Relaxed structures: CsRbMg2Bi2

One point defect at a time was put into CsRbMg2Bi2: Rb-on-Cs antisite; Bi vacancy (site 2 of 2). The perfect cell has 48 atoms. Its lattice was held, and the atoms relaxed.

A neutral Rb-on-Cs antisite in CsRbMg2Bi2 (P4mm), 48-atom cell, relaxed in r2SCAN:
{"group": "I4mm", "cell": {"a": 14.167, "c": 17.96}, "sites": [["Bi", "2a", 0, 0, 0.2721], ["Bi", "2a", 0, 0, 0.7746], ["Bi", "4b", 0, 0.5, 0.2712], ["Bi", "8c", 0.2498, 0.2498, 0.272], ["Bi", "8d", 0, 0.2489, 0.0851], ["Bi", "8d", 0, 0.2495, 0.5863], ["Cs", "2a", 0, 0, 0.499], ["Cs", "4b", 0, 0.5, 0.4994], ["Cs", "8c", 0.25, 0.25, 0.9991], ["Mg", "8c", 0.1249, 0.1249, 0.6793], ["Mg", "8c", 0.1249, 0.1249, 0.1782], ["Mg", "16e", 0.1252, 0.3746, 0.1781], ["Rb", "2a", 0, 0, 0.007], ["Rb", "8d", 0, 0.2498, 0.8488], ["Rb", "8d", 0, 0.2501, 0.3479]]}

A neutral Rb-on-Cs antisite in CsRbMg2Bi2 (P4mm), 48-atom cell, relaxed in PBEsol:
{"group": "I4mm", "cell": {"a": 14.064, "c": 17.661}, "sites": [["Bi", "2a", 0, 0, 0.2741], ["Bi", "2a", 0, 0, 0.7761], ["Bi", "4b", 0, 0.5, 0.273], ["Bi", "8c", 0.2498, 0.2498, 0.274], ["Bi", "8d", 0, 0.249, 0.0825], ["Bi", "8d", 0, 0.2496, 0.5836], ["Cs", "2a", 0, 0, 0.5005], ["Cs", "4b", 0, 0.5, 0.0009], ["Cs", "8c", 0.25, 0.25, 0.0006], ["Mg", "8c", 0.1249, 0.1249, 0.679], ["Mg", "8c", 0.1249, 0.1249, 0.1781], ["Mg", "16e", 0.1252, 0.3745, 0.1778], ["Rb", "2a", 0, 0, 0.0067], ["Rb", "8d", 0, 0.2498, 0.8488], ["Rb", "8d", 0, 0.2501, 0.3481]]}

A neutral Bi vacancy (site 2 of 2) in CsRbMg2Bi2 (P4mm), 48-atom cell, spin-polarized, relaxed in r2SCAN:
{"group": "I4mm", "cell": {"a": 14.167, "c": 17.96}, "sites": [["Bi", "2a", 0, 0, 0.5867], ["Bi", "4b", 0, 0.5, 0.0863], ["Bi", "8c", 0.2467, 0.2467, 0.0861], ["Bi", "8d", 0, 0.2498, 0.273], ["Bi", "8d", 0, 0.2501, 0.7715], ["Cs", "8d", 0, 0.2496, 0.0002], ["Cs", "8d", 0, 0.2507, 0.4998], ["Mg", "8c", 0.1212, 0.1212, 0.1806], ["Mg", "8c", 0.1263, 0.1263, 0.6778], ["Mg", "16e", 0.1247, 0.3744, 0.1786], ["Rb", "2a", 0, 0, 0.3514], ["Rb", "2a", 0, 0, 0.8382], ["Rb", "4b", 0, 0.5, 0.3482], ["Rb", "8c", 0.2498, 0.2498, 0.8483]]}

A neutral Bi vacancy (site 2 of 2) in CsRbMg2Bi2 (P4mm), 48-atom cell, spin-polarized, relaxed in PBEsol:
{"group": "I4mm", "cell": {"a": 14.064, "c": 17.661}, "sites": [["Bi", "2a", 0, 0, 0.5844], ["Bi", "4b", 0, 0.5, 0.0837], ["Bi", "8c", 0.2465, 0.2465, 0.0834], ["Bi", "8d", 0, 0.2498, 0.2748], ["Bi", "8d", 0, 0.25, 0.7733], ["Cs", "8d", 0, 0.2503, 0.0014], ["Cs", "8d", 0, 0.2506, 0.5013], ["Mg", "8c", 0.1207, 0.1207, 0.1798], ["Mg", "8c", 0.1265, 0.1265, 0.6775], ["Mg", "16e", 0.1246, 0.3743, 0.1783], ["Rb", "2a", 0, 0, 0.3512], ["Rb", "2a", 0, 0, 0.838], ["Rb", "4b", 0, 0.5, 0.348], ["Rb", "8c", 0.2499, 0.2499, 0.8482]]}
